Relaxed structures: Ge8S3Se5

One point defect at a time was put into Ge8S3Se5: Ge vacancy (site 6 of 6); Ge interstitial; O interstitial. The perfect cell has 32 atoms. Its lattice was held, and the atoms relaxed.

A neutral Ge vacancy (site 6 of 6) in Ge8S3Se5 (P1), 32-atom cell, spin-polarized, relaxed in r2SCAN+rVV10:
31
Lattice="0.0166 7.4636 -4.5115 0.0176 -7.4594 -4.5042 -10.7993 -3.73 0.0447" pbc="T T T"
Ge -6.826 -2.007 -8.386
Ge -1.267 -1.843 -7.183
Ge -1.278 1.89 -7.22
S -6.425 -3.743 -6.896
Se -6.573 -0.057 -6.763
S -9.693 -5.575 -6.607
S -9.702 -1.842 -6.614
Ge -4.073 -0.056 -6.21
Ge -9.307 -3.702 -5.08
Ge -9.357 -7.45 -5.036
Ge -9.367 0.03 -5.048
Se -4.259 -1.917 -4.561
Se -4.371 1.901 -4.622
Se -4.371 5.538 -4.616
Se -4.273 -5.579 -4.528
Se -1.016 -7.45 -4.398
Se -1.042 -3.72 -4.434
Se -1.006 0.018 -4.41
Se -1.05 3.748 -4.401
Ge -6.653 -5.6 -3.989
Ge -6.632 -1.885 -4.005
Ge -6.841 1.982 -3.884
Ge -1.299 -1.856 -2.725
Ge -1.292 1.869 -2.692
S -6.516 -3.739 -2.41
Se -6.577 0.024 -2.27
S -9.727 -5.587 -2.113
S -9.722 -1.853 -2.11
Ge -4.184 -3.742 -1.845
Ge -4.081 0.038 -1.686
Ge -9.367 -3.719 -0.58

A neutral Ge vacancy (site 6 of 6) in Ge8S3Se5 (P1), 32-atom cell, spin-polarized, relaxed in rVV10:
31
Lattice="0.029 7.7095 -4.4978 0.0201 -7.7094 -4.4978 -11.0452 -3.8611 0.0598" pbc="T T T"
Ge -6.939 -2.086 -8.275
Ge -1.271 1.947 -7.267
Ge -1.279 -1.92 -7.23
S -9.892 -5.779 -6.683
S -6.543 -3.866 -6.722
S -9.881 -1.912 -6.691
Se -6.73 -0.051 -6.643
Ge -4.155 -0.05 -6.113
Ge -9.604 -7.714 -5.072
Ge -9.548 -3.841 -5.111
Ge -9.595 0.024 -5.089
Se -1.088 -7.703 -4.507
Se -1.124 -3.845 -4.542
Se -1.091 0.023 -4.525
Se -4.417 1.955 -4.468
Se -1.123 3.872 -4.511
Se -4.402 5.713 -4.466
Se -4.286 -5.762 -4.405
Se -4.311 -2.002 -4.426
Ge -6.759 -5.776 -3.939
Ge -6.779 -1.959 -3.929
Ge -6.969 2.06 -3.768
Ge -1.311 -1.914 -2.79
Ge -1.311 1.942 -2.748
S -6.689 -3.874 -2.296
S -9.918 -5.778 -2.213
S -9.921 -1.924 -2.204
Se -6.746 0.023 -2.133
Ge -4.302 -3.876 -1.756
Ge -4.171 0.009 -1.613
Ge -9.6 -3.854 -0.64

A neutral Ge interstitial in Ge8S3Se5 (P1), 32-atom cell, relaxed in r2SCAN+rVV10:
33
Lattice="0.0166 7.4636 -4.5115 0.0176 -7.4594 -4.5042 -10.7993 -3.73 0.0447" pbc="T T T"
Ge -6.759 -1.873 -8.485
Ge -1.23 -1.854 -7.078
Ge -1.247 1.856 -7.075
S -6.456 -3.726 -6.877
Se -6.479 0.221 -6.874
Ge -4.075 -3.728 -6.493
S -9.64 -5.549 -6.425
S -9.649 -1.91 -6.425
Ge -4.002 0.121 -6.353
Ge -9.303 -7.483 -4.892
Ge -9.476 -3.729 -4.917
Ge -9.292 0.029 -4.904
Se -4.212 -1.849 -4.755
Se -4.231 -5.595 -4.743
Ge -6.684 -6.025 -4.522
Ge -6.667 -1.432 -4.523
Se -4.237 1.845 -4.448
Se -4.247 5.623 -4.446
Se -1.066 -7.457 -4.29
Se -0.999 -3.749 -4.268
Se -0.984 3.75 -4.274
Se -1.027 -0.005 -4.246
Ge -6.765 1.869 -3.97
Ge -7.079 -3.727 -3.75
Ge -1.262 -1.908 -2.532
Ge -1.251 1.908 -2.539
Se -6.488 -0.218 -2.363
S -9.715 -5.591 -1.978
S -9.711 -1.861 -1.982
Ge -4.007 -0.107 -1.827
Ge -4.35 -3.728 -1.632
S -6.751 -3.734 -1.495
Ge -9.405 -3.725 -0.398

A neutral Ge interstitial in Ge8S3Se5 (P1), 32-atom cell, relaxed in rVV10:
33
Lattice="0.029 7.7095 -4.4978 0.0201 -7.7094 -4.4978 -11.0452 -3.8611 0.0598" pbc="T T T"
Ge -6.875 -1.987 -8.417
Ge -1.247 -1.932 -7.166
Ge -1.26 1.935 -7.166
S -6.604 -3.858 -6.733
Se -6.616 0.17 -6.678
S -9.848 -5.778 -6.589
S -9.861 -1.945 -6.592
Ge -4.168 -3.86 -6.306
Ge -4.057 0.071 -6.179
Ge -9.58 -7.738 -5.005
Ge -9.67 -3.861 -5.032
Ge -9.562 0.021 -5.023
Se -4.379 -5.774 -4.509
Se -4.367 -1.938 -4.515
Se -1.126 -7.701 -4.429
Se -1.098 -3.859 -4.432
Se -1.104 -0.002 -4.441
Se -1.075 3.863 -4.442
Ge -6.931 -6.272 -4.347
Ge -6.917 -1.448 -4.345
Se -4.28 1.879 -4.255
Se -4.278 5.816 -4.256
Ge -6.893 1.969 -3.905
Ge -7.123 -3.86 -3.653
Ge -1.287 -1.936 -2.667
Ge -1.266 1.942 -2.664
Se -6.628 -0.187 -2.172
S -9.917 -5.759 -2.136
S -9.898 -1.95 -2.134
Ge -4.066 -0.074 -1.67
Ge -4.228 -3.862 -1.471
S -6.716 -3.865 -1.367
Ge -9.659 -3.856 -0.505

A neutral O interstitial in Ge8S3Se5 (P1), 32-atom cell, relaxed in r2SCAN+rVV10:
33
Lattice="0.0166 7.4636 -4.5115 0.0176 -7.4594 -4.5042 -10.7993 -3.73 0.0447" pbc="T T T"
Ge -6.709 -1.917 -8.439
Ge -1.24 -1.855 -7.25
Ge -1.235 1.865 -7.248
S -6.467 -3.727 -6.81
Se -6.533 0.094 -6.797
S -9.679 -5.589 -6.658
S -9.676 -1.869 -6.659
Ge -4.096 -3.728 -6.282
Ge -4.024 0.034 -6.174
Ge -9.393 -7.468 -5.098
Ge -9.401 -3.731 -5.101
Ge -9.371 0.012 -5.11
Se -4.351 -5.556 -4.525
Se -1.074 -3.735 -4.462
Se -4.353 -1.895 -4.531
Se -1.063 -0.005 -4.468
Se -1.051 3.735 -4.466
Se -1.021 -7.455 -4.45
Se -4.218 1.819 -4.358
Se -4.207 5.647 -4.359
Ge -6.848 -5.677 -4.178
Ge -6.85 -1.777 -4.178
Ge -6.736 1.92 -3.926
Ge -1.325 1.869 -2.75
S -6.99 -3.727 -2.737
Ge -1.322 -1.872 -2.748
Se -6.557 -0.088 -2.286
S -9.779 -5.614 -2.183
S -9.779 -1.843 -2.186
Ge -4.044 -0.027 -1.664
O -5.961 -3.723 -1.494
Ge -4.017 -3.731 -1.526
Ge -9.378 -3.727 -0.677

A neutral O interstitial in Ge8S3Se5 (P1), 32-atom cell, relaxed in rVV10:
33
Lattice="0.029 7.7095 -4.4978 0.0201 -7.7094 -4.4978 -11.0452 -3.8611 0.0598" pbc="T T T"
Ge -6.835 -2.015 -8.402
Ge -1.231 -1.917 -7.266
Ge -1.239 1.926 -7.269
S -9.855 -5.78 -6.719
S -6.618 -3.862 -6.721
S -9.864 -1.939 -6.722
Se -6.695 0.068 -6.711
Ge -4.187 -3.861 -6.199
Ge -4.116 0.008 -6.119
Ge -9.613 -7.717 -5.114
Ge -9.61 -3.862 -5.128
Ge -9.584 -0.001 -5.131
Se -1.079 -7.7 -4.527
Se -1.129 -3.853 -4.537
Se -1.102 -0.003 -4.535
Se -1.089 3.857 -4.53
Se -4.436 -5.749 -4.4
Se -4.44 -1.968 -4.409
Se -4.285 1.872 -4.284
Se -4.269 5.822 -4.278
Ge -6.998 -5.873 -4.122
Ge -7.002 -1.843 -4.118
Ge -6.869 2 -3.895
Ge -1.334 -1.931 -2.773
Ge -1.318 1.933 -2.766
S -7.165 -3.859 -2.651
S -9.98 -5.808 -2.242
S -9.962 -1.907 -2.238
Se -6.72 -0.08 -2.206
Ge -4.135 -0.018 -1.613
Ge -4.11 -3.862 -1.497
O -6.119 -3.852 -1.376
Ge -9.599 -3.858 -0.698
